Crystal record: Ni3Cu2Zn3 (Immm)

The starting structure is a calculated one from the Alexandria database (agm003328534).

We optimised the atoms and lattice with plane-wave r2SCAN in VASP, keeping the symmetry. For comparison we relaxed it with the machine-learned potential PET-OMat-S.

Computing times, on virtual CPUs of a shared Intel Xeon server
Method | k-points | One run
r2SCAN (VASP) | 12×12×12 | 3.1 min on 12 CPUs
PET-OMat-S | n/a | under 1 s on 1 CPU
One run is the wall time to compute the 8-atom cell from scratch, at fixed geometry with those k-points, plus any analysis of its bands, orbitals and charges, which differs between methods.

A machine-learned potential finds that this structure, once disturbed, distorts and gains at least 8 meV per atom. The properties listed below are for a state with no moment on Ni. The density of states is a broadened average over interpolated bands, and can be 20% or more from the value at the Fermi level itself.

data_Ni3Cu2Zn3
_symmetry_space_group_name_H-M 'Immm'
_symmetry_Int_Tables_number 71
_cell_length_a 2.773
_cell_length_b 4.079
_cell_length_c 16.433
_cell_angle_alpha 90
_cell_angle_beta 90
_cell_angle_gamma 90
loop_
_atom_site_label
_atom_site_fract_x
_atom_site_fract_y
_atom_site_fract_z
Ni1 0 0 0
Ni2 0 0.5 0.1227
Cu1 0 0 0.2518
Zn1 0 0 0.5
Zn2 0.5 0 0.1257

Property | Method and value
Formation energy (eV/atom) | r2SCAN gives −0.162, PET-OMat-S gives −0.160
Volume per atom (Å³) | r2SCAN gives 11.62, PET-OMat-S gives 12.00
Density of states at E_F (states/eV per atom) | r2SCAN gives 0.35

It has no band gap in r2SCAN.

At 0 K, PET-OMat-S finds it unstable, with imaginary vibration at the zone centre (down to 48i cm⁻¹).